Relaxed structures: Sr2ZrSnO6

Films of Sr2ZrSnO6 with (010) faces were cut to different thicknesses. Each has the bulk's composition, and bare surfaces. Indices refer to the conventional cell of the ordered crystal (P21/c). The in-plane lattice was held at the bulk's, and all atoms relaxed.

Sr2ZrSnO6 (P21/c), relaxed in r2SCAN+D3(BJ)-ATM:
{"group": "P2_1/c", "cell": {"a": 5.748, "b": 5.77, "c": 9.955, "beta": 125.22}, "sites": [["O", "4e", 0.1838, 0.5141, 0.7517], ["O", "4e", 0.2556, 0.2166, 0.5359], ["O", "4e", 0.3196, 0.7194, 0.5354], ["Sn", "2d", 0.5, 0, 0.5], ["Sr", "4e", 0.2561, 0.5264, 0.2504], ["Zr", "2a", 0, 0, 0]]}

The (010) surface of Sr2ZrSnO6 (P21/c), 5.8 Å film, relaxed in HSE06:
20
Lattice="5.7448 0.0002 0 -0.0069 8.1333 0 0 0 18.3885" pbc="T T F"
O 4.219 0.08 6.765
O 4.135 3.957 6.814
Sr 3.085 6.101 7.18
Sr 2.738 2.024 7.424
O 0.232 2.052 7.996
Zr 5.537 0.049 8.151
Sn 5.525 4.029 8.17
O 5.359 6.093 8.304
O 1.76 4.31 8.432
O 1.848 7.908 8.363
O 4.636 0.243 9.957
O 4.724 3.841 10.026
O 2.49 2.026 10.085
Zr 2.661 4.115 10.237
Sn 2.649 8.096 10.219
O 3.101 6.118 10.392
Sr 5.607 6.09 10.965
Sr 0.216 2.034 11.209
O 1.343 4.146 11.623
O 1.259 8.024 11.574

The (010) surface of Sr2ZrSnO6 (P21/c), 5.8 Å film, relaxed in PBEsol:
20
Lattice="5.7334 -0.0001 0 -0.0071 8.1207 0 0 0 18.3885" pbc="T T F"
O 4.204 0.084 6.778
O 4.114 3.943 6.808
Sr 3.089 6.096 7.18
Sr 2.729 2.015 7.44
O 0.249 2.045 8.002
Zr 5.527 0.051 8.168
Sn 5.509 4.021 8.172
O 5.328 6.088 8.328
O 1.848 7.881 8.34
O 1.771 4.319 8.409
O 4.641 0.258 9.979
O 4.719 3.821 10.048
O 2.465 2.028 10.061
Zr 2.657 4.112 10.221
Sn 2.639 8.081 10.217
O 3.112 6.105 10.386
Sr 5.592 6.075 10.948
Sr 0.226 2.035 11.208
O 1.333 4.145 11.611
O 1.243 8.003 11.581

The (010) surface of Sr2ZrSnO6 (P21/c), 5.8 Å film, relaxed in r2SCAN:
20
Lattice="5.7604 0 0 -0.0071 8.1503 0 0 0 18.3885" pbc="T T F"
O 4.234 0.082 6.764
O 4.148 3.963 6.811
Sr 3.088 6.113 7.189
Sr 2.743 2.028 7.419
O 0.221 2.057 8.036
Zr 5.553 0.047 8.16
Sn 5.539 4.04 8.174
O 5.378 6.102 8.317
O 1.856 7.933 8.346
O 1.77 4.31 8.411
O 4.653 0.235 9.978
O 4.74 3.857 10.042
O 2.501 2.027 10.071
Zr 2.67 4.122 10.229
Sn 2.655 8.115 10.215
O 3.098 6.133 10.352
Sr 5.62 6.103 10.969
Sr 0.212 2.038 11.2
O 1.35 4.158 11.625
O 1.264 8.038 11.577

The (010) surface of Sr2ZrSnO6 (P21/c), 5.8 Å film, relaxed in r2SCAN+D3(BJ)-ATM:
20
Lattice="5.7485 0.0001 0 -0.007 8.133 0 0 0 18.3885" pbc="T T F"
O 4.223 0.083 6.76
O 4.14 3.954 6.805
Sr 3.078 6.1 7.179
Sr 2.739 2.024 7.42
O 0.227 2.053 8.023
Zr 5.542 0.047 8.158
Sn 5.527 4.031 8.171
O 5.362 6.089 8.317
O 1.768 4.307 8.414
O 1.854 7.91 8.351
O 4.646 0.24 9.975
O 4.731 3.843 10.038
O 2.491 2.023 10.072
Zr 2.664 4.114 10.231
Sn 2.65 8.098 10.218
O 3.097 6.12 10.365
Sr 5.61 6.091 10.968
Sr 0.207 2.034 11.21
O 1.346 4.149 11.629
O 1.262 8.021 11.583

The (010) surface of Sr2ZrSnO6 (P21/c), 8.7 Å film, relaxed in HSE06:
30
Lattice="5.7448 0.0002 0 -0.0069 8.1333 0 0 0 21.2747" pbc="T T F"
O 3.998 4.112 6.795
O 3.94 8.099 6.812
O 0.309 2.043 7.374
Sr 2.837 2.057 7.542
Sr 2.826 6.086 7.687
Zr 5.58 0.071 7.799
Sn 5.626 4.012 7.844
O 0.182 6.101 7.851
O 1.678 3.965 8.862
O 1.705 0.135 8.967
O 4.611 0.275 9.511
O 4.616 3.784 9.571
O 3.076 6.103 10.297
Sr 5.643 6.13 10.507
Sn 2.872 0 10.637
Zr 2.869 4.067 10.637
Sr 0.095 2.004 10.768
O 2.662 2.03 10.978
O 1.122 4.349 11.704
O 1.126 7.858 11.764
O 4.033 7.998 12.308
O 4.06 4.169 12.413
O 5.556 2.033 13.423
Sn 0.112 4.122 13.431
Zr 0.158 8.062 13.476
Sr 2.912 2.047 13.588
Sr 2.9 6.077 13.732
O 5.428 6.09 13.901
O 1.798 0.034 14.463
O 1.74 4.021 14.479

The (010) surface of Sr2ZrSnO6 (P21/c), 8.7 Å film, relaxed in PBEsol:
30
Lattice="5.7334 -0.0001 0 -0.0071 8.1207 0 0 0 21.2747" pbc="T T F"
O 3.954 4.106 6.799
O 3.898 8.086 6.834
O 0.329 2.033 7.335
Sr 2.827 2.049 7.587
Sr 2.805 6.08 7.703
Zr 5.565 0.078 7.791
Sn 5.607 4 7.826
O 0.182 6.101 7.853
O 1.671 3.959 8.876
O 1.688 0.139 8.968
O 4.611 0.307 9.512
O 4.602 3.744 9.567
O 3.094 6.09 10.27
Sr 5.635 6.117 10.483
Sn 2.867 0 10.637
Zr 2.863 4.06 10.637
Sr 0.091 2.004 10.792
O 2.632 2.03 11.005
O 1.124 4.376 11.707
O 1.115 7.814 11.763
O 4.038 7.982 12.306
O 4.055 4.162 12.399
O 5.544 2.02 13.422
Sn 0.119 4.121 13.449
Zr 0.161 8.043 13.484
Sr 2.921 2.041 13.572
Sr 2.899 6.072 13.688
O 5.397 6.087 13.94
O 1.828 0.034 14.441
O 1.772 4.014 14.476

The (010) surface of Sr2ZrSnO6 (P21/c), 8.7 Å film, relaxed in r2SCAN:
30
Lattice="5.7604 0 0 -0.0071 8.1503 0 0 0 21.2747" pbc="T T F"
O 3.994 4.118 6.789
O 3.933 8.118 6.806
O 0.314 2.049 7.368
Sr 2.848 2.06 7.577
Sr 2.826 6.1 7.688
Zr 5.59 0.072 7.783
Sn 5.638 4.021 7.826
O 0.171 6.113 7.846
O 1.673 3.983 8.867
O 1.699 0.124 8.97
O 4.617 0.285 9.503
O 4.623 3.784 9.558
O 3.09 6.118 10.301
Sr 5.666 6.142 10.5
Sn 2.88 0 10.637
Zr 2.877 4.075 10.637
Sr 0.088 2.009 10.775
O 2.663 2.032 10.974
O 1.13 4.366 11.716
O 1.136 7.865 11.772
O 4.054 8.026 12.304
O 4.08 4.168 12.408
O 5.582 2.037 13.429
Sn 0.116 4.129 13.449
Zr 0.163 8.078 13.492
Sr 2.927 2.051 13.586
Sr 2.906 6.091 13.697
O 5.44 6.102 13.907
O 1.82 0.032 14.469
O 1.759 4.032 14.486

The (010) surface of Sr2ZrSnO6 (P21/c), 8.7 Å film, relaxed in r2SCAN+D3(BJ)-ATM:
30
Lattice="5.7485 0.0001 0 -0.007 8.133 0 0 0 21.2747" pbc="T T F"
O 3.98 4.108 6.791
O 3.919 8.102 6.808
O 0.318 2.045 7.364
Sr 2.843 2.055 7.596
Sr 2.818 6.087 7.693
Zr 5.578 0.073 7.781
Sn 5.625 4.012 7.825
O 0.169 6.1 7.844
O 1.666 3.978 8.872
O 1.69 0.119 8.975
O 4.604 0.291 9.5
O 4.612 3.77 9.556
O 3.089 6.106 10.301
Sr 5.659 6.129 10.493
Sn 2.874 0 10.637
Zr 2.871 4.067 10.637
Sr 0.082 2.004 10.782
O 2.652 2.027 10.974
O 1.13 4.363 11.719
O 1.137 7.842 11.775
O 4.052 8.014 12.299
O 4.075 4.156 12.402
O 5.573 2.033 13.431
Sn 0.117 4.121 13.45
Zr 0.164 8.06 13.494
Sr 2.923 2.046 13.582
Sr 2.898 6.078 13.678
O 5.423 6.088 13.911
O 1.822 0.031 14.467
O 1.761 4.025 14.483

The (010) surface of Sr2ZrSnO6 (P21/c), 11.5 Å film, relaxed in HSE06:
40
Lattice="5.7448 0.0002 0 -0.0069 8.1333 0 0 0 24.1609" pbc="T T F"
O 3.964 0.056 6.796
O 3.998 4.001 6.769
Sr 2.925 6.083 7.52
O 0.39 2.05 7.552
Sr 2.854 2.048 7.725
Zr 5.58 0.06 7.821
Sn 5.615 4.02 7.847
O 5.707 6.099 7.778
O 1.666 4.224 8.858
O 1.728 7.953 8.898
O 4.615 0.241 9.536
O 4.609 3.836 9.572
Sr 0.014 6.106 10.506
Sn 2.834 0.01 10.597
O 2.532 2.025 10.59
Zr 2.835 4.044 10.618
O 3.173 6.112 10.663
Sr 5.725 2.037 10.903
O 1.182 7.898 11.829
O 1.183 4.299 11.866
O 4.058 0.232 12.294
O 4.058 3.831 12.332
Sr 2.849 6.104 13.258
O 0.304 2.045 13.498
Zr 5.704 8.111 13.543
Sn 5.703 4.076 13.563
O 5.401 6.091 13.571
Sr 2.89 2.039 13.654
O 1.74 4.308 14.625
O 1.734 7.903 14.589
O 4.542 0.157 15.303
O 4.604 3.887 15.263
Zr 2.704 4.127 16.34
Sn 2.739 8.087 16.314
O 2.838 2.032 16.383
Sr 5.723 6.115 16.436
Sr 0.056 2.016 16.641
O 3.259 6.117 16.609
O 1.089 4.123 17.365
O 1.122 8.067 17.392

The (010) surface of Sr2ZrSnO6 (P21/c), 11.5 Å film, relaxed in PBEsol:
40
Lattice="5.7334 -0.0001 0 -0.0071 8.1207 0 0 0 24.1609" pbc="T T F"
O 3.929 0.074 6.818
O 3.967 3.973 6.766
O 0.426 2.039 7.539
Sr 2.944 6.074 7.532
Zr 5.571 0.07 7.815
Sr 2.857 2.045 7.793
Sn 5.605 4.007 7.829
O 5.64 6.098 7.782
O 1.664 4.258 8.865
O 1.714 7.891 8.902
O 4.621 0.274 9.541
O 4.599 3.8 9.569
Sr 0.039 6.096 10.45
Sn 2.831 0.009 10.601
O 2.485 2.025 10.553
Zr 2.834 4.04 10.622
O 3.219 6.098 10.668
Sr 5.71 2.039 10.922
O 1.173 7.848 11.832
O 1.178 4.327 11.859
O 4.048 0.266 12.302
O 4.043 3.788 12.329
Sr 2.84 6.1 13.239
O 0.356 2.038 13.493
Zr 5.697 8.1 13.539
Sn 5.695 4.069 13.56
O 5.348 6.086 13.608
Sr 2.909 2.036 13.711
O 1.75 4.335 14.62
O 1.729 7.86 14.592
O 4.534 0.198 15.296
O 4.584 3.831 15.258
Zr 2.7 4.131 16.346
Sn 2.734 8.067 16.332
O 2.777 2.038 16.379
Sr 5.72 6.105 16.368
Sr 0.081 2.014 16.629
O 3.289 6.099 16.622
O 1.058 4.134 17.343
O 1.096 8.034 17.395

The (010) surface of Sr2ZrSnO6 (P21/c), 11.5 Å film, relaxed in r2SCAN:
40
Lattice="5.7604 0 0 -0.0071 8.1503 0 0 0 24.1609" pbc="T T F"
O 3.957 0.059 6.793
O 3.996 4.005 6.763
O 0.393 2.054 7.549
Sr 2.924 6.094 7.533
Zr 5.593 0.061 7.801
Sr 2.864 2.053 7.757
Sn 5.63 4.03 7.826
O 5.724 6.111 7.761
O 1.663 4.236 8.863
O 1.723 7.963 8.905
O 4.628 0.244 9.528
O 4.621 3.842 9.558
Sr 0.026 6.119 10.488
Sn 2.847 0.009 10.598
O 2.541 2.027 10.582
Zr 2.849 4.055 10.621
O 3.194 6.126 10.656
Sr 5.748 2.042 10.89
O 1.191 7.909 11.83
O 1.189 4.312 11.87
O 4.072 0.237 12.291
O 4.075 3.834 12.331
Sr 2.864 6.118 13.271
O 0.317 2.051 13.505
Zr 5.726 8.13 13.54
Sn 5.724 4.084 13.563
O 5.418 6.102 13.579
Sr 2.91 2.044 13.673
O 1.744 4.319 14.633
O 1.737 7.917 14.603
O 4.547 0.161 15.298
O 4.607 3.888 15.256
Sn 2.747 8.105 16.335
O 2.847 2.036 16.4
Zr 2.709 4.136 16.36
Sr 5.741 6.128 16.404
Sr 0.047 2.019 16.628
O 3.269 6.13 16.612
O 1.073 4.134 17.368
O 1.112 8.08 17.398

The (010) surface of Sr2ZrSnO6 (P21/c), 11.5 Å film, relaxed in r2SCAN+D3(BJ)-ATM:
40
Lattice="5.7485 0.0001 0 -0.007 8.133 0 0 0 24.1609" pbc="T T F"
O 3.942 0.058 6.8
O 3.981 3.998 6.77
O 0.395 2.05 7.548
Sr 2.906 6.081 7.542
Zr 5.581 0.061 7.801
Sr 2.86 2.049 7.774
Sn 5.618 4.022 7.827
O 5.725 6.097 7.756
O 1.657 4.227 8.872
O 1.716 7.946 8.913
O 4.619 0.245 9.53
O 4.612 3.832 9.559
Sr 0.029 6.106 10.489
Sn 2.843 0.009 10.601
O 2.534 2.023 10.586
Zr 2.844 4.047 10.624
O 3.193 6.114 10.658
Sr 5.737 2.038 10.892
O 1.191 7.89 11.831
O 1.187 4.307 11.871
O 4.065 0.24 12.29
O 4.068 3.823 12.33
Sr 2.859 6.104 13.269
O 0.322 2.047 13.503
Zr 5.715 8.113 13.537
Sn 5.714 4.075 13.56
O 5.405 6.089 13.575
Sr 2.906 2.04 13.672
O 1.742 4.312 14.631
O 1.735 7.899 14.602
O 4.594 3.88 15.248
O 4.535 0.16 15.289
Sn 2.741 8.088 16.334
O 2.854 2.031 16.404
Zr 2.704 4.127 16.36
Sr 5.73 6.115 16.387
Sr 0.036 2.014 16.618
O 3.265 6.117 16.613
O 1.064 4.124 17.361
O 1.103 8.065 17.391
